Au2CuAs (P4/mmm)

This crystal was modelled from Au2CuBi (P4/mmm) by replacing Bi by As.

Method
r2SCAN: meta-GGA DFT (VASP), gave the structure
HSE06: hybrid DFT (VASP), at the r2SCAN geometry
PBEsol: plane-wave DFT (VASP), relaxed for itself

Computing times, on virtual CPUs of a shared Intel Xeon server
Method | k-points | One run
r2SCAN (VASP) | 11×11×5 | not given
r2SCAN (GPAW) | 11×11×5 | 61 s on 6 CPUs
PBEsol (VASP) | 11×11×5 | not given
MS0 (VASP) | 11×11×5 | not given
HSE06 (VASP) | 12×12×6 | not given
RPA@r2SCAN (VASP) | n/a | not given
One run is the wall time to compute the 4-atom cell from scratch, at fixed geometry with those k-points, plus any analysis of its bands, orbitals and charges, which differs between methods. HSE06 (VASP) takes its exact exchange from every second k-point along each axis. The RPA's time for a cell covers about twenty starts of its program, on the primitive cell and several k-meshes, which count as one run.

The cell's proportions changed by 33% as it relaxed. A machine-learned potential finds that this structure, once disturbed, distorts and gains at least 67 meV per atom. The Fermi velocity is from interpolated bands, which at times puts it 10 to 20% too low. HSE06 tends to make a metal's bands too wide and its moments too large, so a GGA is often nearer to measurement. The density of states is a broadened average over interpolated bands, and can be 20% or more from the value at the Fermi level itself.

Structure
The crystal is tetragonal (P4/mmm). Its primitive cell in JSON:
{"lattice_angstrom": [[2.7979, 0.0, 0.0], [0.0, 2.7979, 0.0], [0.0, 0.0, 8.5576]], "species": ["Cu", "Au", "Au", "As"], "fractional": [[0.0, 0.0, 0.0], [0.5, 0.5, 0.2149], [0.5, 0.5, 0.7851], [0.0, 0.0, 0.5]]}

Properties
Formation energy (eV/atom): r2SCAN gives 0.135, PBEsol gives 0.083
Volume per atom (Å³): r2SCAN gives 16.75, PBEsol gives 16.13
Density of states at E_F (states/eV per atom): r2SCAN gives 0.31, HSE06 gives 0.25, PBEsol gives 0.29
Highest phonon at Γ (cm⁻¹): PBEsol gives 195
Mean Fermi velocity (10⁵ m/s): r2SCAN gives 8.6, HSE06 gives 12.2, PBEsol gives 8.0

It has no band gap in r2SCAN. It has none in HSE06 either.

Stability
At 0 K, PBEsol finds it unstable, with imaginary vibration at the zone centre (down to 47i cm⁻¹). In r2SCAN it is unstable against its elements. The RPA's numerical error is about 5 meV per atom in a crystal with a clear gap and 15 in one without, or at times three times that, so it doesn't resolve smaller differences. In RPA@r2SCAN (VASP), at the r2SCAN geometry, this crystal's formation energy from the elements is 0.121 eV/atom.